Computed properties of W5Mo3 (Pm)

The starting structure is that of W (Pm-3n), with 3/8 of the W replaced by Mo in one ordered arrangement.

Our DFT code relaxed the cell in r2SCAN, with our DFT code's soft PAW datasets, plane waves to 500 eV, Gaussian smearing of 0.1 eV. A copy was also relaxed with PBEsol (our DFT code).

Computing times, on virtual CPUs of a shared AMD EPYC server
Method | k-points | One run
r2SCAN (our DFT code) | 7×7×7 | 2 min on 1 CPU
PBEsol (our DFT code) | 7×7×7 | 76 s on 1 CPU
TPSS (VASP) | 7×7×7 | not given
HSEsol (our DFT code) | 6×6×6 | 1.8 min on 4 CPUs
HSE06 (our DFT code) | 6×6×6 | 91 s on 4 CPUs
PBEsol+DMFT (w2dynamics) | 8×8×8 | not given
One run is the wall time to compute the 8-atom cell from scratch, at fixed geometry with those k-points, plus any analysis of its bands, orbitals and charges, which differs between methods. DMFT's k-points and times are for primitive cells, which can have fewer atoms, and one run covers its bands and all the iterations of its loop.

The resistivity is only the part that phonons cause in a perfect, ordered crystal, by the Boltzmann equation with harmonic phonons and no thermal expansion. In tests, half of 74 compounds measured 1.1 to 2 times r2SCAN's value, or 1.2 to 2.1 times PBEsol's, in part from their defects. A quarter measured more, carbides often several times as much, and a few about a third less than was computed. Spin-orbit coupling is left out, and can matter with W: in tests with Ta, W, Re, Ir and Pt, leaving it out put the resistivity 4 to 36% low. The mean over directions is the inverse of the mean conductivity, and is near a polycrystal's value.

The crystal is monoclinic (Pm). Its primitive cell in extended XYZ format, in Å:
8
Lattice="5.0368 0 0.0005 0 5.0598 0 0.0005 0 5.0369" pbc="T T T"
Mo 3.779 2.53 5.033
Mo 2.514 0 1.259
Mo 2.521 2.53 2.517
W 1.258 2.53 5.033
W 0.005 3.795 2.523
W 0.005 1.264 2.523
W 2.514 0 3.777
W 5.034 0 0.004

At 0 K, r2SCAN finds no imaginary vibration in a supercell of 64 atoms. In r2SCAN it is unstable against its elements.

Property | r2SCAN | PBEsol
Formation energy (eV/atom) | 0.111 | 0.095
Volume per atom (Å³) | 16.05 | 15.81
Resistivity from phonons at 300 K (mean over directions), in μΩ cm | 15.4 | 16.3
Bulk modulus (GPa) | n/a | 301

It has no band gap in r2SCAN, and the states at the Fermi level are mainly W d and Mo d. It has none in HSEsol or HSE06 either. Dynamical mean-field theory (PBEsol+DMFT in w2dynamics; U = 3.2 eV and J = 0.53 eV on Mo d) describes the paramagnet at 600 K. Such results depend on U and J. The paramagnet is a Fermi liquid. It has a mass enhancement of 1.0 and no large unscreened d moment.